Relaxed structures: Mg2TiHg

In Mg2TiHg, every Hg atom was replaced by Al, Cd or Pb. Each began in the structure of Mg2TiHg, and the atoms and the lattice relaxed within its symmetry.

Mg2TiHg (P4/mmm), relaxed in r2SCAN (VASP):
{"group": "P4/mmm", "cell": {"a": 4.191, "c": 4.347}, "sites": [["Hg", "1c", 0.5, 0.5, 0], ["Mg", "2e", 0, 0.5, 0.5], ["Ti", "1a", 0, 0, 0]]}

Mg2TiHg (P4/mmm), relaxed in PBEsol (VASP):
{"group": "P4/mmm", "cell": {"a": 4.172, "c": 4.326}, "sites": [["Hg", "1c", 0.5, 0.5, 0], ["Mg", "2e", 0, 0.5, 0.5], ["Ti", "1a", 0, 0, 0]]}

Mg2TiHg (P4/mmm), relaxed in SG4 (VASP):
{"group": "P4/mmm", "cell": {"a": 4.173, "c": 4.336}, "sites": [["Hg", "1c", 0.5, 0.5, 0], ["Mg", "2e", 0, 0.5, 0.5], ["Ti", "1a", 0, 0, 0]]}

Mg2TiHg (P4/mmm), relaxed in WC (GPAW):
{"group": "P4/mmm", "cell": {"a": 4.181, "c": 4.328}, "sites": [["Hg", "1c", 0.5, 0.5, 0], ["Mg", "2e", 0, 0.5, 0.5], ["Ti", "1a", 0, 0, 0]]}

Mg2TiHg (P4/mmm), relaxed in MS2 (GPAW):
{"group": "P4/mmm", "cell": {"a": 4.173, "c": 4.364}, "sites": [["Hg", "1c", 0.5, 0.5, 0], ["Mg", "2e", 0, 0.5, 0.5], ["Ti", "1a", 0, 0, 0]]}

Mg2TiAl (P4/mmm), relaxed in r2SCAN (VASP):
{"group": "P4/mmm", "cell": {"a": 4.087, "c": 4.378}, "sites": [["Al", "1c", 0.5, 0.5, 0], ["Mg", "2e", 0, 0.5, 0.5], ["Ti", "1a", 0, 0, 0]]}

Mg2TiAl (P4/mmm), relaxed in PBEsol (VASP):
{"group": "P4/mmm", "cell": {"a": 4.074, "c": 4.365}, "sites": [["Al", "1c", 0.5, 0.5, 0], ["Mg", "2e", 0, 0.5, 0.5], ["Ti", "1a", 0, 0, 0]]}

Mg2TiAl (P4/mmm), relaxed in SG4 (VASP):
{"group": "P4/mmm", "cell": {"a": 4.077, "c": 4.368}, "sites": [["Al", "1c", 0.5, 0.5, 0], ["Mg", "2e", 0, 0.5, 0.5], ["Ti", "1a", 0, 0, 0]]}

Mg2TiAl (P4/mmm), relaxed in WC (GPAW):
{"group": "P4/mmm", "cell": {"a": 4.073, "c": 4.363}, "sites": [["Al", "1c", 0.5, 0.5, 0], ["Mg", "2e", 0, 0.5, 0.5], ["Ti", "1a", 0, 0, 0]]}

Mg2TiCd (P4/mmm), relaxed in SG4 (VASP):
{"group": "P4/mmm", "cell": {"a": 4.205, "c": 4.366}, "sites": [["Cd", "1c", 0.5, 0.5, 0], ["Mg", "2e", 0, 0.5, 0.5], ["Ti", "1a", 0, 0, 0]]}

Mg2TiCd (P4/mmm), relaxed in WC (GPAW):
{"group": "P4/mmm", "cell": {"a": 4.196, "c": 4.353}, "sites": [["Cd", "1c", 0.5, 0.5, 0], ["Mg", "2e", 0, 0.5, 0.5], ["Ti", "1a", 0, 0, 0]]}

Mg2TiPb (P4/mmm), relaxed in r2SCAN (VASP):
{"group": "P4/mmm", "cell": {"a": 4.299, "c": 4.435}, "sites": [["Mg", "2e", 0, 0.5, 0.5], ["Pb", "1c", 0.5, 0.5, 0], ["Ti", "1a", 0, 0, 0]]}

Mg2TiPb (P4/mmm), relaxed in PBEsol (VASP):
{"group": "P4/mmm", "cell": {"a": 4.271, "c": 4.43}, "sites": [["Mg", "2e", 0, 0.5, 0.5], ["Pb", "1c", 0.5, 0.5, 0], ["Ti", "1a", 0, 0, 0]]}

Mg2TiPb (P4/mmm), relaxed in SG4 (VASP):
{"group": "P4/mmm", "cell": {"a": 4.273, "c": 4.434}, "sites": [["Mg", "2e", 0, 0.5, 0.5], ["Pb", "1c", 0.5, 0.5, 0], ["Ti", "1a", 0, 0, 0]]}

Mg2TiPb (P4/mmm), relaxed in WC (GPAW):
{"group": "P4/mmm", "cell": {"a": 4.27, "c": 4.428}, "sites": [["Mg", "2e", 0, 0.5, 0.5], ["Pb", "1c", 0.5, 0.5, 0], ["Ti", "1a", 0, 0, 0]]}

Mg2TiPb (P4/mmm), relaxed in MS2 (GPAW):
{"group": "P4/mmm", "cell": {"a": 4.274, "c": 4.445}, "sites": [["Mg", "2e", 0, 0.5, 0.5], ["Pb", "1c", 0.5, 0.5, 0], ["Ti", "1a", 0, 0, 0]]}

Mg2TiPb (P4/mmm), held on the lattice of Mg2TiHg, relaxed in r2SCAN (VASP):
{"group": "P4/mmm", "cell": {"a": 4.191, "c": 4.348}, "sites": [["Mg", "2e", 0, 0.5, 0.5], ["Pb", "1c", 0.5, 0.5, 0], ["Ti", "1a", 0, 0, 0]]}

Mg2TiPb (P4/mmm), held on the lattice of Mg2TiHg, relaxed in PBEsol (VASP):
{"group": "P4/mmm", "cell": {"a": 4.172, "c": 4.326}, "sites": [["Mg", "2e", 0, 0.5, 0.5], ["Pb", "1c", 0.5, 0.5, 0], ["Ti", "1a", 0, 0, 0]]}

Mg2TiPb (P4/mmm), held on the lattice of Mg2TiHg, relaxed in SG4 (VASP):
{"group": "P4/mmm", "cell": {"a": 4.173, "c": 4.335}, "sites": [["Mg", "2e", 0, 0.5, 0.5], ["Pb", "1c", 0.5, 0.5, 0], ["Ti", "1a", 0, 0, 0]]}

Mg2TiPb (P4/mmm), held on the lattice of Mg2TiHg, relaxed in WC (GPAW):
{"group": "P4/mmm", "cell": {"a": 4.181, "c": 4.329}, "sites": [["Mg", "2e", 0, 0.5, 0.5], ["Pb", "1c", 0.5, 0.5, 0], ["Ti", "1a", 0, 0, 0]]}
